Relaxed structures: Ga2PSb

In Ga2PSb, one Ga atom in 18 (next to 3 P and 1 Sb) was replaced by Mg, Si or Pb. All runs used one cell of 36 atoms, in which the atoms and the lattice relaxed.

Mg substituting for Ga (next to 3 P and 1 Sb) in Ga2PSb (P3m1), 1 in 18, relaxed in r2SCAN (VASP):
{"group": "R3m", "cell": {"a": 12.226, "c": 20.434}, "sites": [["Ga", "3a", 0, 0, 0.1042], ["Ga", "3a", 0, 0, 0.4386], ["Ga", "9b", 0.2194, 0.1097, 0.9552], ["Ga", "9b", 0.2199, 0.4398, 0.2865], ["Ga", "9b", 0.2217, 0.4435, 0.9531], ["Ga", "18c", 0.001, 0.3312, 0.4366], ["Mg", "3a", 0, 0, 0.7653], ["P", "9b", 0.2166, 0.4332, 0.4008], ["P", "9b", 0.2214, 0.4429, 0.7372], ["P", "9b", 0.2221, 0.4442, 0.0692], ["Sb", "3a", 0, 0, 0.235], ["Sb", "3a", 0, 0, 0.5699], ["Sb", "3a", 0, 0, 0.9018], ["Sb", "18c", 0.0023, 0.3348, 0.5673]]}

Mg substituting for Ga (next to 3 P and 1 Sb) in Ga2PSb (P3m1), 1 in 18, relaxed in PBEsol (VASP):
{"group": "R3m", "cell": {"a": 12.18, "c": 20.361}, "sites": [["Ga", "3a", 0, 0, 0.4374], ["Ga", "3a", 0, 0, 0.7719], ["Ga", "9b", 0.2189, 0.1094, 0.2889], ["Ga", "9b", 0.2198, 0.4395, 0.6198], ["Ga", "9b", 0.2217, 0.4435, 0.2866], ["Ga", "18c", 0.0008, 0.3311, 0.7698], ["Mg", "3a", 0, 0, 0.0976], ["P", "9b", 0.2164, 0.4327, 0.7343], ["P", "9b", 0.2215, 0.4429, 0.071], ["P", "9b", 0.2221, 0.4443, 0.4028], ["Sb", "3a", 0, 0, 0.2343], ["Sb", "3a", 0, 0, 0.5682], ["Sb", "3a", 0, 0, 0.9032], ["Sb", "18c", 0.0027, 0.335, 0.9004]]}

Si substituting for Ga (next to 3 P and 1 Sb) in Ga2PSb (P3m1), 1 in 18, relaxed in r2SCAN (VASP):
{"group": "R3m", "cell": {"a": 12.294, "c": 20.158}, "sites": [["Ga", "3a", 0, 0, 0.1035], ["Ga", "3a", 0, 0, 0.4371], ["Ga", "9b", 0.2204, 0.1102, 0.6197], ["Ga", "9b", 0.2213, 0.1107, 0.286], ["Ga", "9b", 0.2216, 0.4433, 0.617], ["Ga", "18c", 0.0017, 0.3349, 0.7706], ["P", "9b", 0.2162, 0.1081, 0.7378], ["P", "9b", 0.2207, 0.1103, 0.068], ["P", "9b", 0.2217, 0.1109, 0.403], ["Sb", "3a", 0, 0, 0.235], ["Sb", "3a", 0, 0, 0.5684], ["Sb", "3a", 0, 0, 0.8986], ["Sb", "18c", 0.0008, 0.3325, 0.2357], ["Si", "3a", 0, 0, 0.7684]]}

Si substituting for Ga (next to 3 P and 1 Sb) in Ga2PSb (P3m1), 1 in 18, relaxed in PBEsol (VASP):
{"group": "R3m", "cell": {"a": 12.25, "c": 20.081}, "sites": [["Ga", "3a", 0, 0, 0.1034], ["Ga", "3a", 0, 0, 0.4368], ["Ga", "9b", 0.2203, 0.1102, 0.6199], ["Ga", "9b", 0.2214, 0.1107, 0.2863], ["Ga", "9b", 0.2217, 0.4435, 0.617], ["Ga", "18c", 0.0018, 0.335, 0.7704], ["P", "9b", 0.2164, 0.1082, 0.7381], ["P", "9b", 0.2205, 0.1103, 0.0682], ["P", "9b", 0.2218, 0.1109, 0.4033], ["Sb", "3a", 0, 0, 0.2349], ["Sb", "3a", 0, 0, 0.5682], ["Sb", "3a", 0, 0, 0.8983], ["Sb", "18c", 0.0009, 0.3325, 0.2356], ["Si", "3a", 0, 0, 0.7682]]}

Pb substituting for Ga (next to 3 P and 1 Sb) in Ga2PSb (P3m1), 1 in 18, relaxed in r2SCAN (VASP):
{"group": "R3m", "cell": {"a": 12.371, "c": 20.35}, "sites": [["Ga", "3a", 0, 0, 0.4374], ["Ga", "3a", 0, 0, 0.7731], ["Ga", "9b", 0.2195, 0.439, 0.6167], ["Ga", "9b", 0.2205, 0.441, 0.9539], ["Ga", "9b", 0.222, 0.111, 0.6189], ["Ga", "18c", 0.0049, 0.3349, 0.4373], ["P", "9b", 0.209, 0.418, 0.7321], ["P", "9b", 0.2214, 0.4428, 0.0702], ["P", "9b", 0.2219, 0.111, 0.736], ["Pb", "3a", 0, 0, 0.1006], ["Sb", "3a", 0, 0, 0.2443], ["Sb", "3a", 0, 0, 0.5689], ["Sb", "3a", 0, 0, 0.9055], ["Sb", "18c", 0.0009, 0.3323, 0.2345]]}

Pb substituting for Ga (next to 3 P and 1 Sb) in Ga2PSb (P3m1), 1 in 18, relaxed in PBEsol (VASP):
{"group": "R3m", "cell": {"a": 12.324, "c": 20.273}, "sites": [["Ga", "3a", 0, 0, 0.1036], ["Ga", "3a", 0, 0, 0.4401], ["Ga", "9b", 0.2192, 0.4384, 0.2837], ["Ga", "9b", 0.2208, 0.4417, 0.6207], ["Ga", "9b", 0.2219, 0.1109, 0.2861], ["Ga", "18c", 0.005, 0.3348, 0.1038], ["P", "9b", 0.2085, 0.417, 0.399], ["P", "9b", 0.2215, 0.443, 0.7371], ["P", "9b", 0.2218, 0.1109, 0.4032], ["Pb", "3a", 0, 0, 0.7653], ["Sb", "3a", 0, 0, 0.2352], ["Sb", "3a", 0, 0, 0.5726], ["Sb", "3a", 0, 0, 0.9095], ["Sb", "18c", 0.0011, 0.3322, 0.901]]}
